Ti6RhCu (I4/mmm)

The starting structure is a calculated one from the Alexandria database (agm005820750).

r2SCAN: meta-GGA DFT (our DFT code), gave the structure
HSE06: hybrid DFT (our DFT code), at the r2SCAN geometry
PBEsol: plane-wave DFT (our DFT code), relaxed for itself
PET-MAD-S 1.6: machine-learned potential, relaxed for itself

Computing times, on virtual CPUs of a shared AMD EPYC server
Method | k-points | One run
r2SCAN (our DFT code) | 10×10×10 | 84 s on 1 CPU
r2SCAN (VASP) | 10×10×10 | not given
PBEsol (our DFT code) | 10×10×10 | 53 s on 1 CPU
r2SCAN+SOC (our DFT code) | 10×10×10 | 1.8 min on 4 CPUs
HSE06 (our DFT code) | 10×10×10 | 52 s on 16 CPUs
HISS (our DFT code) | 10×10×10 | 55 s on 16 CPUs
PET-MAD-S 1.6 | n/a | under 1 s on 1 CPU
One run is the wall time to compute the 8-atom cell from scratch, at fixed geometry with those k-points, plus any analysis of its bands, orbitals and charges, which differs between methods.

HSE06 tends to make a metal's bands too wide and its moments too large, so a GGA is often nearer to measurement. The density of states is a broadened average over interpolated bands, and can be 20% or more from the value at the Fermi level itself.

Formation energy (eV/atom): r2SCAN gives −0.260, PBEsol gives −0.253, PET-MAD-S 1.6 gives −0.267
Volume per atom (Å³): r2SCAN gives 15.70, PBEsol gives 15.27, PET-MAD-S 1.6 gives 15.80
Bulk modulus (GPa): PBEsol gives 142, PET-MAD-S 1.6 gives 119
Density of states at E_F (states/eV per atom): r2SCAN gives 0.92, HSE06 gives 0.65, PBEsol gives 0.97
Shear modulus (GPa): PBEsol gives 60, PET-MAD-S 1.6 gives 49
Debye temperature from elasticity (K): PBEsol gives 420, PET-MAD-S 1.6 gives 380
Highest phonon at Γ (cm⁻¹): PBEsol gives 301, PET-MAD-S 1.6 gives 268

It has no band gap in r2SCAN, and the states at the Fermi level are mainly Ti d. It has none in HSE06 or HISS either.

At 0 K, PBEsol finds no imaginary vibration at the zone centre.

The crystal is tetragonal (I4/mmm). Its primitive cell in POSCAR format:
Ti6RhCu
1.0
0 -4.2816 0
-4.2816 0 0
-2.1408 -2.1408 -6.853
Ti Cu Rh
6 1 1
Direct
0.2501 0.2501 0.4999
0.7499 0.7499 0.5001
0.6159 0.1159 0.7682
0.3841 0.8841 0.2318
0.1159 0.6159 0.7682
0.8841 0.3841 0.2318
0.5 0.5 0
0 0 0